Relaxed structures: Pd2Al3

The amount of Zr in Pd2Al3 was varied, by putting it in place of one Al atom (6-fold site) in cells of 45, 30 and 15 atoms. In each cell the atoms and the lattice relaxed.

Zr substituting for Al (6-fold site) in Pd2Al3 (P-3m1), 3.7% Zr, relaxed in r2SCAN (our DFT code):
{"group": "R-3m", "cell": {"a": 12.744, "c": 15.49}, "sites": [["Al", "6c", 0, 0, 0.3332], ["Al", "18f", 0, 0.3347, 0], ["Al", "18h", 0.105, 0.5525, 0.7851], ["Al", "18h", 0.1086, 0.2171, 0.7855], ["Al", "18h", 0.1104, 0.2208, 0.4514], ["Pd", "18h", 0.1038, 0.5519, 0.613], ["Pd", "18h", 0.1101, 0.2202, 0.6147], ["Pd", "18h", 0.1109, 0.5554, 0.9476], ["Zr", "3a", 0, 0, 0]]}

Zr substituting for Al (6-fold site) in Pd2Al3 (P-3m1), 3.7% Zr, relaxed in PBEsol (our DFT code):
{"group": "R-3m", "cell": {"a": 12.706, "c": 15.449}, "sites": [["Al", "6c", 0, 0, 0.3331], ["Al", "18f", 0, 0.3348, 0], ["Al", "18h", 0.1057, 0.5528, 0.785], ["Al", "18h", 0.1087, 0.2174, 0.7856], ["Al", "18h", 0.1105, 0.2209, 0.4515], ["Pd", "18h", 0.1039, 0.552, 0.6134], ["Pd", "18h", 0.1101, 0.2202, 0.6151], ["Pd", "18h", 0.1109, 0.5554, 0.948], ["Zr", "3a", 0, 0, 0]]}

Zr substituting for Al (6-fold site) in Pd2Al3 (P-3m1), 3.7% Zr, relaxed in HSE06 (our DFT code):
{"group": "R-3m", "cell": {"a": 12.741, "c": 15.478}, "sites": [["Al", "6c", 0, 0, 0.3332], ["Al", "18f", 0, 0.3347, 0], ["Al", "18h", 0.1052, 0.5526, 0.7851], ["Al", "18h", 0.1084, 0.2168, 0.7858], ["Al", "18h", 0.1104, 0.2208, 0.4516], ["Pd", "18h", 0.1037, 0.5519, 0.6136], ["Pd", "18h", 0.11, 0.22, 0.6152], ["Pd", "18h", 0.1108, 0.5554, 0.9481], ["Zr", "3a", 0, 0, 0]]}

Zr substituting for Al (6-fold site) in Pd2Al3 (P-3m1), 5.56% Zr, relaxed in r2SCAN (our DFT code):
{"group": "P-31m", "cell": {"a": 7.377, "c": 10.358}, "sites": [["Al", "1b", 0, 0, 0.5], ["Al", "2c", "1/3", "2/3", 0], ["Al", "2d", "1/3", "2/3", 0.5], ["Al", "6k", 0, 0.3334, 0.3245], ["Al", "6k", 0, 0.3352, 0.8189], ["Pd", "6k", 0, 0.3329, 0.5773], ["Pd", "6k", 0, 0.3414, 0.0811], ["Zr", "1a", 0, 0, 0]]}

Zr substituting for Al (6-fold site) in Pd2Al3 (P-3m1), 5.56% Zr, relaxed in PBEsol (our DFT code):
{"group": "P-31m", "cell": {"a": 7.354, "c": 10.329}, "sites": [["Al", "1b", 0, 0, 0.5], ["Al", "2c", "1/3", "2/3", 0], ["Al", "2d", "1/3", "2/3", 0.5], ["Al", "6k", 0, 0.3339, 0.6757], ["Al", "6k", 0, 0.334, 0.181], ["Pd", "6k", 0, 0.3329, 0.4233], ["Pd", "6k", 0, 0.3414, 0.9195], ["Zr", "1a", 0, 0, 0]]}

Zr substituting for Al (6-fold site) in Pd2Al3 (P-3m1), 5.56% Zr, relaxed in HSE06 (our DFT code):
{"group": "P-31m", "cell": {"a": 7.374, "c": 10.354}, "sites": [["Al", "1b", 0, 0, 0.5], ["Al", "2c", "1/3", "2/3", 0], ["Al", "2d", "1/3", "2/3", 0.5], ["Al", "6k", 0, 0.3334, 0.3242], ["Al", "6k", 0, 0.3346, 0.8185], ["Pd", "6k", 0, 0.333, 0.5765], ["Pd", "6k", 0, 0.3414, 0.0801], ["Zr", "1a", 0, 0, 0]]}

Zr substituting for Al (6-fold site) in Pd2Al3 (P-3m1), 11.1% Zr, relaxed in r2SCAN (our DFT code):
{"group": "R-3", "cell": {"a": 7.484, "c": 15.444}, "sites": [["Al", "6c", 0, 0, 0.3344], ["Al", "18f", 0.0012, 0.6699, 0.2139], ["Pd", "18f", 0.0008, 0.3423, 0.9474], ["Zr", "3a", 0, 0, 0]]}

Zr substituting for Al (6-fold site) in Pd2Al3 (P-3m1), 11.1% Zr, relaxed in PBEsol (our DFT code):
{"group": "R-3", "cell": {"a": 7.455, "c": 15.403}, "sites": [["Al", "6c", 0, 0, 0.3344], ["Al", "18f", 0.0002, 0.6684, 0.214], ["Pd", "18f", 0.0009, 0.3422, 0.9478], ["Zr", "3a", 0, 0, 0]]}

Zr substituting for Al (6-fold site) in Pd2Al3 (P-3m1), 11.1% Zr, relaxed in HSE06 (our DFT code):
{"group": "R-3", "cell": {"a": 7.487, "c": 15.407}, "sites": [["Al", "6c", 0, 0, 0.3347], ["Al", "18f", 0.0006, 0.6696, 0.2137], ["Pd", "18f", 0.001, 0.3423, 0.9482], ["Zr", "3a", 0, 0, 0]]}

Zr substituting for Al (6-fold site) in Pd2Al3 (P-3m1), 11.1% Zr, relaxed in LDA (SIESTA):
{"group": "R-3", "cell": {"a": 7.409, "c": 15.328}, "sites": [["Al", "6c", 0, 0, 0.3343], ["Al", "18f", 0.0001, 0.6684, 0.2139], ["Pd", "18f", 0.001, 0.3423, 0.948], ["Zr", "3a", 0, 0, 0]]}
